Orthorhombic CaRhZn2 from first principles

The starting structure is a calculated one from the Open Quantum Materials Database.

How was it computed?
Structure relaxed by r2SCAN in our DFT code. Relaxed separately: the hybrid HSE06 (our DFT code), PBEsol (our DFT code) and the hybrid HSEsol+SOC (our DFT code).

Computing times, on virtual CPUs of a shared AMD EPYC server
Method | k-points | One run
r2SCAN (our DFT code) | 10×10×6 | 2 min on 1 CPU
r2SCAN (VASP) | 10×10×6 | not given
PBEsol (our DFT code) | 10×10×6 | 84 s on 1 CPU
OFR2 (VASP) | 10×10×6 | not given
r2SCAN+SOC (our DFT code) | 10×10×6 | 1.6 min on 4 CPUs
HSE06 (our DFT code) | 8×8×5 | 50 s on 8 CPUs
HSEsol+SOC (our DFT code) | 8×8×5 | 3.5 min on 16 CPUs
One run is the wall time to compute the 8-atom cell from scratch, at fixed geometry with those k-points, plus any analysis of its bands, orbitals and charges, which differs between methods.

HSE06 tends to make a metal's bands too wide and its moments too large, so a GGA is often nearer to measurement. HSEsol+SOC tends to make a metal's bands too wide and its moments too large, so a GGA is often nearer to measurement. HSEsol is HSE06's screened hybrid on PBEsol in place of PBE. The density of states is a broadened average over interpolated bands, and can be 20% or more from the value at the Fermi level itself.

What does the calculation predict?
Method | Formation energy (eV/atom) | Volume per atom (Å³) | Density of states within 0.4 eV of E_F (states/eV per atom)
r2SCAN | −0.440 | 18.74 | 0.42
HSE06 | −0.468 | 19.41 | 0.35
PBEsol | −0.380 | 17.99 | 0.44
HSEsol+SOC | n/a | 18.64 | 0.35

It has no band gap in r2SCAN. It has none in HSE06 or HSEsol+SOC either.

What is known of its stability?
At 0 K, PBEsol finds it unstable against strain, though HSE06 finds no imaginary vibration at the zone centre.

Where are the atoms?
The crystal is orthorhombic (Cmcm). Its primitive cell in POSCAR format:
CaRhZn2
1.0
2.0797 -5.1198 0
2.0797 5.1198 0
0 0 7.0397
Ca Zn Rh
2 4 2
Direct
0.9366 0.0634 0.25
0.0634 0.9366 0.75
0.6549 0.3451 0.0617
0.3451 0.6549 0.9383
0.3451 0.6549 0.5617
0.6549 0.3451 0.4383
0.2205 0.7795 0.25
0.7795 0.2205 0.75